Relaxed structures: BaSr3Cu2O6

The amount of Li in BaSr3Cu2O6 was varied, by putting it in place of one Cu atom (site 1 of 2) in cells of 36 and 24 atoms. In each cell the atoms and the lattice relaxed.

Li substituting for Cu (site 1 of 2) in BaSr3Cu2O6 (C2), 16.7% Li, relaxed in PBEsol (VASP):
36
Lattice="5.891 0 -5.2659 -2.0941 -6.3419 -5.2942 -2.0941 6.3419 -5.2942" pbc="T T T"
Ba 1.419 -1.288 -13.212
O 1.419 1.281 -13.212
O 2.654 -3.205 -11.839
Cu 1.154 -3.192 -10.553
Sr -1.526 -1.342 -10.579
O 1.151 -1.259 -10.563
O -1.526 1.105 -10.579
O 3.779 1.218 -10.56
Sr 1.099 1.295 -10.565
Cu 3.778 3.15 -10.577
O 3.781 5.083 -10.566
O -0.349 -3.211 -9.264
O 2.278 3.136 -9.29
Sr -1.806 1.317 -7.981
Sr 0.847 -5.025 -7.883
Cu 3.513 -3.161 -7.918
Cu -1.812 -3.15 -7.934
Ba 0.846 -1.279 -7.888
O -1.816 -1.222 -7.93
O 3.513 -1.216 -7.918
O 0.856 1.302 -7.937
Sr 3.513 1.335 -7.918
Cu 0.853 3.192 -7.929
O 0.857 5.12 -7.934
O 2.169 -3.202 -6.621
O -0.61 3.131 -6.6
Sr -2.058 -5.046 -5.299
Li 0.568 -3.185 -5.285
Sr -2.061 -1.307 -5.293
Sr 3.196 -1.307 -5.277
O 0.568 -1.121 -5.285
O 3.248 1.218 -5.276
Sr 0.568 1.332 -5.285
O -1.034 -3.202 -3.948
Ba 0.289 -1.279 -2.682
O 0.279 1.302 -2.632

Li substituting for Cu (site 1 of 2) in BaSr3Cu2O6 (C2), 25% Li, relaxed in PBEsol (VASP):
24
Lattice="2.6605 -6.3513 0.0091 4.7512 -0.0008 5.2932 -5.8905 -0.0006 5.2601" pbc="T T T"
O 2.374 -5.052 2.642
Cu 2.375 -3.167 2.646
Sr -0.294 -5.029 2.677
Ba -0.291 -1.278 2.67
O 2.377 -1.24 2.654
O 1.019 -3.201 3.915
O -0.588 -5.223 5.278
Sr -3.197 -5.057 5.264
O 4.763 -5.13 5.296
Sr 2.058 -5.034 5.293
Li -0.57 -3.189 5.276
Cu 4.753 -3.198 5.295
Sr -3.201 -1.327 5.264
Sr 2.061 -1.308 5.287
O 4.741 -1.266 5.291
O -0.55 -1.145 5.278
O -2.162 -3.214 6.635
O 3.251 -3.209 6.581
Sr -0.848 -5.028 7.878
O 1.805 -5.045 7.93
Cu 1.807 -3.156 7.924
Ba -0.847 -1.284 7.882
O 1.807 -1.232 7.915
O 0.365 -3.222 9.269
